Relaxed structures: SnSi4

In SnSi4, one Si atom in 24 (site 4 of 4) was replaced by Mg, P or Ga. All runs used one cell of 30 atoms, in which the atoms and the lattice relaxed.

Mg substituting for Si (site 4 of 4) in SnSi4 (C2/m), 1 in 24, spin-polarized, relaxed in PBE (VASP):
30
Lattice="0.0167 6.08 -3.5103 -0.0074 -6.0838 -3.5168 -16.5464 -2.0594 1.186" pbc="T T T"
Si -14.639 -0.038 -4.659
Si -12.281 -0.029 -4.681
Si -4.272 -0.008 -4.716
Si -1.913 0 -4.697
Sn -11.22 -2.057 -3.496
Si -8.568 -2.042 -3.503
Si -1.208 -2.03 -3.517
Sn -11.212 1.994 -3.501
Si -8.56 2.008 -3.51
Si -1.2 2.027 -3.511
Si -7.932 -0.017 -2.516
Sn -5.327 -0.005 -2.384
Si -15.374 -4.096 -2.33
Sn -5.335 -4.022 -2.322
Si -15.365 -0.036 -2.319
Si -15.341 4.023 -2.325
Sn -5.334 4.028 -2.327
Si -7.94 -3.915 -2.246
Si -7.944 3.871 -2.236
Si -14.648 -2.07 -1.158
Si -12.289 -2.046 -1.155
Si -4.281 -2.005 -1.153
Si -1.922 -2.016 -1.169
Si -14.629 1.99 -1.151
Si -12.266 1.993 -1.153
Si -4.286 1.994 -1.152
Si -1.927 2.024 -1.169
Sn -11.224 -0.041 0.022
Mg -8.401 -0.011 0.005
Si -1.185 0.003 -0.002

P substituting for Si (site 4 of 4) in SnSi4 (C2/m), 1 in 24, relaxed in PBE (VASP):
30
Lattice="0.0168 6.0678 -3.5032 -0.0075 -6.0528 -3.4773 -16.4529 -2.0556 1.1838" pbc="T T T"
Si -1.9 0.011 -4.65
Si -14.534 -0.023 -4.644
Si -12.178 -0.023 -4.623
Si -4.256 0.009 -4.646
Sn -11.179 -2.039 -3.467
Si -8.581 -2.022 -3.473
Si -1.179 -2.011 -3.486
Sn -11.171 1.997 -3.484
Si -8.573 2.011 -3.495
Si -1.171 2.028 -3.497
Si -15.263 -4.068 -2.301
Si -7.884 -4.041 -2.313
Sn -5.27 -4.049 -2.321
Si -15.255 -0.029 -2.312
Si -7.876 -0.004 -2.326
Sn -5.262 -0.001 -2.315
Si -15.251 4.008 -2.317
Si -7.867 4.032 -2.329
Sn -5.253 4.05 -2.339
Si -4.265 -2.026 -1.163
Si -1.909 -2.02 -1.162
Si -12.167 2.002 -1.158
Si -4.258 2.026 -1.17
Si -1.901 2.021 -1.167
Si -12.186 -2.063 -1.149
Si -14.542 -2.044 -1.139
Si -14.524 1.986 -1.149
Sn -11.205 -0.033 0.017
P -8.572 -0.031 0.016
Si -1.185 0 0

Ga substituting for Si (site 4 of 4) in SnSi4 (C2/m), 1 in 24, relaxed in PBE (VASP):
30
Lattice="-0.0006 6.0251 -3.4786 0.0012 -6.0264 -3.4809 -16.6401 -2.0059 1.1551" pbc="T T T"
Si -12.366 0.001 -4.654
Si -4.281 0.001 -4.659
Si -14.719 0.002 -4.635
Si -1.927 0.001 -4.648
Sn -11.291 -2.008 -3.484
Si -8.644 -2.009 -3.482
Si -1.195 -2.01 -3.483
Sn -11.291 2.01 -3.481
Si -8.645 2.009 -3.481
Si -1.196 2.01 -3.478
Si -7.977 -0.001 -2.368
Si -15.461 -4.02 -2.326
Si -7.976 -3.977 -2.299
Sn -5.356 -3.995 -2.309
Si -15.462 0.001 -2.319
Sn -5.357 0 -2.347
Si -15.451 4.021 -2.325
Si -7.976 3.977 -2.297
Sn -5.357 3.998 -2.309
Si -14.719 -2.014 -1.169
Si -12.366 -1.997 -1.158
Si -4.281 -1.992 -1.154
Si -1.927 -2.001 -1.158
Si -14.719 2.015 -1.166
Si -12.366 1.997 -1.155
Si -4.286 1.995 -1.152
Si -1.934 2.004 -1.158
Sn -11.276 0 -0.002
Ga -8.617 0 -0.002
Si -1.179 0.004 -0.002
